Trigonal Nb2Fe3Sn2 from first principles

This crystal was built from Nb2Ru3Sn2 (R3m) by replacing Ru by Fe.

Our DFT code relaxed the cell in r2SCAN, with our DFT code's soft PAW datasets, plane waves to 500 eV, Gaussian smearing of 0.1 eV. That geometry also served for G0W0@HSE06 (VASP). A copy was also relaxed with PBEsol (our DFT code).

Computing times, on virtual CPUs of a shared AMD EPYC server
Method | k-points | One run
r2SCAN (our DFT code) | 9×9×9 | 1.9 min on 1 CPU
PBEsol (our DFT code) | 9×9×9 | 82 s on 1 CPU
r2SCAN (our DFT code, second run) | 9×9×9 | 91 s on 1 CPU
mBEEF (VASP) | 9×9×9 | not given
HSE06 (our DFT code) | 4×4×4 | 2 min on 1 CPU
G0W0@HSE06 (VASP) | 4×4×4 | not given
One run is the wall time to compute the 7-atom cell from scratch, at fixed geometry with those k-points, plus any analysis of its bands, orbitals and charges, which differs between methods. Semilocal runs correct the energies, forces and stresses of HSE06 (our DFT code) for a coarse k-mesh, and a single run's time leaves them out.

The G0W0@HSE06 gap is rough, as its basis and k-mesh aren't fully converged. The properties listed below are for a state with no moment on Fe.

Trigonal, R3m (No. 160, hexagonal axes), with a = 4.264 Å, c = 20.697 Å
Nb 3a (0, 0, 0.9996), 3a (0, 0, 0.4934)
Fe 3a (0, 0, 0.1244), 3a (0, 0, 0.6185), 3a (0, 0, 0.8719)
Sn 3a (0, 0, 0.2521), 3a (0, 0, 0.7432)

Band gap (eV): r2SCAN gives 0.75, G0W0@HSE06 gives 0.57, PBEsol gives 0.46
Formation energy (eV/atom): r2SCAN gives 0.046, PBEsol gives −0.203
Volume per atom (Å³): r2SCAN gives 15.52, PBEsol gives 15.28
Harmonic-mean electron mass (m_e): r2SCAN gives 0.395
Harmonic-mean hole mass (m_e): r2SCAN gives 1.04

In r2SCAN the gap is indirect; the valence edge is mainly Fe d and Nb d; the conduction edge is mainly Nb d. The hybrid HSE06 in our DFT code disagrees on the band gap, giving 1.34 eV. evGW0@r2SCAN in the program VASP has no result, as its cycles of GW didn't settle.

At 0 K, r2SCAN finds no imaginary vibration at the zone centre. In r2SCAN it is unstable against its elements.